Relaxed structures: HfZrS3O

In HfZrS3O, one O atom in 4 was replaced by N or F. All runs used one cell of 24 atoms, in which the atoms and the lattice relaxed.

HfZrS3O (Amm2), relaxed in PBE (VASP):
{"group": "Amm2", "cell": {"a": 3.555, "b": 8.699, "c": 7.667}, "sites": [["Hf", "2a", 0, 0, 0.9513], ["O", "2b", 0.5, 0, 0.808], ["S", "2b", 0.5, 0, 0.1881], ["S", "4d", 0, 0.2055, 0.5155], ["Zr", "2b", 0.5, 0, 0.5216]]}

N substituting for O in HfZrS3O (Amm2), 1 in 4, relaxed in PBE (VASP):
{"group": "Imm2", "cell": {"a": 8.677, "b": 14.266, "c": 7.69}, "sites": [["Hf", "4d", 0, 0.1262, 0.9482], ["Hf", "4d", 0, 0.3792, 0.9515], ["N", "2b", 0, 0.5, 0.8061], ["O", "2a", 0, 0, 0.8079], ["O", "4d", 0, 0.2508, 0.8073], ["S", "2a", 0, 0, 0.1887], ["S", "2b", 0, 0.5, 0.1909], ["S", "4d", 0, 0.2474, 0.1909], ["S", "8e", 0.2051, 0.1249, 0.5183], ["S", "8e", 0.2064, 0.3742, 0.5068], ["Zr", "2a", 0, 0, 0.5227], ["Zr", "2b", 0, 0.5, 0.5393], ["Zr", "4d", 0, 0.2502, 0.5242]]}

F substituting for O in HfZrS3O (Amm2), 1 in 4, relaxed in PBE (VASP):
{"group": "Imm2", "cell": {"a": 8.679, "b": 14.251, "c": 7.777}, "sites": [["F", "2b", 0, 0.5, 0.1912], ["Hf", "4d", 0, 0.1212, 0.0433], ["Hf", "4d", 0, 0.3625, 0.0345], ["O", "2a", 0, 0, 0.1922], ["O", "4d", 0, 0.2461, 0.1901], ["S", "2a", 0, 0, 0.8096], ["S", "2b", 0, 0.5, 0.8208], ["S", "4d", 0, 0.2474, 0.8083], ["S", "8e", 0.2049, 0.3752, 0.4859], ["S", "8e", 0.207, 0.1249, 0.4923], ["Zr", "2a", 0, 0, 0.4746], ["Zr", "2b", 0, 0.5, 0.5079], ["Zr", "4d", 0, 0.2492, 0.469]]}
